Crystal record: Cd5HgSSe5 (P3m1)

This crystal was derived from Cd5ZnSSe5 (P3m1; itself made from CdSe by substitution) by replacing Zn by Hg.

Method
We optimised the atoms and lattice with plane-wave r2SCAN in VASP, keeping the symmetry. We then ran the hybrid HSE06 (VASP) on the result. For comparison we relaxed it with PBEsol (VASP).

Computing times, on virtual CPUs of a shared AMD EPYC server
Method | k-points | One run
r2SCAN (VASP) | 8×8×1 | not given
PBEsol (VASP) | 8×8×1 | not given
GLLB-SC (GPAW) | 8×8×1 | 88 s on 2 CPUs
HLE17 (VASP) | 8×8×1 | not given
HSE06 (VASP) | 4×4×1 | not given
PBE0 (VASP) | 4×4×1 | not given
One run is the wall time to compute the 12-atom cell from scratch, at fixed geometry with those k-points, plus any analysis of its bands, orbitals and charges, which differs between methods.

Spin-orbit coupling is left out of the properties listed below, though the crystal holds Hg. The formation energy's elemental references include the S8 molecule. Optical values are for the mean permittivity over polarisations, from direct transitions, broadened by 0.1 eV or more, and lack excitons, local fields and phonons. They have a k-mesh of their own (12×12×2), which can leave them a few per cent off. For HSE06 they come from the transitions of r2SCAN, all moved by the difference between the direct gaps, which can jump by a few tenths of an eV where that gap changes its k-point or its bands. The onset of absorption is not the band gap. In tests on known crystals, it was typically 23% too low in PBEsol and 8% too low in r2SCAN, but 9% too high with the hybrid HSE06.

Properties
Property | r2SCAN | HSE06 | PBEsol
Band gap (eV) | 0.67 | 1.20 | 0.21
Formation energy (eV/atom) | −0.659 | n/a | −0.494
Volume per atom (Å³) | 28.47 | n/a | 27.79
Onset of strong absorption (10 per μm), in eV | 2.52 | 2.79 | 2.17

In r2SCAN the gap is direct; the valence edge is mainly Se p. PBE0 typically makes a semiconductor's gap 0.5 eV too wide. The hybrid PBE0 in the program VASP disagrees on the band gap, giving 1.84 eV.

Stability
At 0 K, the machine-learned potential PET-MAD-S 1.6 finds no imaginary vibration in a supercell of 48 atoms.

Structure
Trigonal, P3m1 (No. 156), with a = 4.320 Å, c = 21.141 Å
S 1b (1/3, 2/3, 0.9587)
Hg 1a (0, 0, 0.9949)
Se 1b (1/3, 2/3, 0.2901), 1a (0, 0, 0.1220), 1b (1/3, 2/3, 0.6269), 1a (0, 0, 0.4585), 1a (0, 0, 0.7954)
Cd 1b (1/3, 2/3, 0.1641), 1a (0, 0, 0.3327), 1b (1/3, 2/3, 0.5011), 1a (0, 0, 0.6695), 1b (1/3, 2/3, 0.8378)